RbNaZn2As2 (P-3m1)

RbNaZn2As2 was derived from RbNaZn2P2 (P-3m1) by replacing P by As.

How was it computed?
The geometry is from HSE06 (VASP, 450 eV cutoff) under symmetry constraints. Single-point runs followed with G0W0@HSE06 (VASP). Values from r2SCAN (VASP) follow a separate relaxation.

Computing times, on virtual CPUs of a shared Intel Xeon server
Method | k-points | One run
HSE06 (VASP) | 6×6×3 | 6.5 min on 16 CPUs
r2SCAN (VASP) | 7×7×3 | 3.1 min on 1 CPU
SCAN (VASP) | 7×7×3 | 4.5 min on 1 CPU
r2SCANh (VASP) | 4×4×2 | 2.2 min on 6 CPUs
G0W0@HSE06 (VASP) | 3×3×1 | 6.5 min on 8 CPUs
evGW0@PBEsol (VASP) | 3×3×1 | 8.2 min on 8 CPUs
RPA@r2SCAN (VASP) | n/a | 2.5 h on 16 CPUs
One run is the wall time to compute the 6-atom cell from scratch, at fixed geometry with those k-points, plus any analysis of its bands, orbitals and charges, which differs between methods. Semilocal runs correct the energies, forces and stresses of HSE06 (VASP) and r2SCANh (VASP) for a coarse k-mesh, and a single run's time leaves them out. The RPA's time for a cell covers about twenty starts of its program, on the primitive cell and several k-meshes, which count as one run.

The G0W0@HSE06 gap is rough, as its basis and k-mesh aren't fully converged.

What does the calculation predict?
Property | HSE06 | G0W0@HSE06 | r2SCAN
Band gap (eV) | 1.08 | 1.31 | 0.85
Formation energy (eV/atom) | −0.519 | n/a | −0.563
Volume per atom (Å³) | 25.28 | n/a | 24.76
Harmonic-mean electron mass (m_e) | n/a | n/a | 0.086
Harmonic-mean hole mass (m_e) | n/a | n/a | 0.14

In HSE06 the gap is direct; the valence edge is mainly As p; the conduction edge is mainly As s and Zn s. The self-consistent evGW0@PBEsol in the program VASP gives a band gap of 1.02 eV. All-electron LDA (VWN) in the program FLEUR disagrees on the band gap, giving 0.12 eV. GAM typically makes a semiconductor's gap 0.7 eV too narrow. GAM in the program VASP disagrees on the band gap, giving 0.15 eV.

What is known of its stability?
At 0 K, PBEsol in the program Quantum ESPRESSO finds no imaginary vibration at the zone centre. The RPA's numerical error is about 5 meV per atom in a crystal with a clear gap and 15 in one without, or at times three times that, so it doesn't resolve smaller differences. In RPA@r2SCAN (VASP), at the HSE06 geometry, this crystal's formation energy from the elements is −0.563 eV/atom.

Where are the atoms?
data_RbNaZn2As2
_symmetry_space_group_name_H-M 'P-3m1'
_symmetry_Int_Tables_number 164
_cell_length_a 4.224
_cell_length_b 4.224
_cell_length_c 9.817
_cell_angle_alpha 90
_cell_angle_beta 90
_cell_angle_gamma 120
loop_
_atom_site_label
_atom_site_fract_x
_atom_site_fract_y
_atom_site_fract_z
Na1 0 0 0.5
As1 0.6667 0.3333 0.278
Zn1 0.3333 0.6667 0.2881
Rb1 0 0 0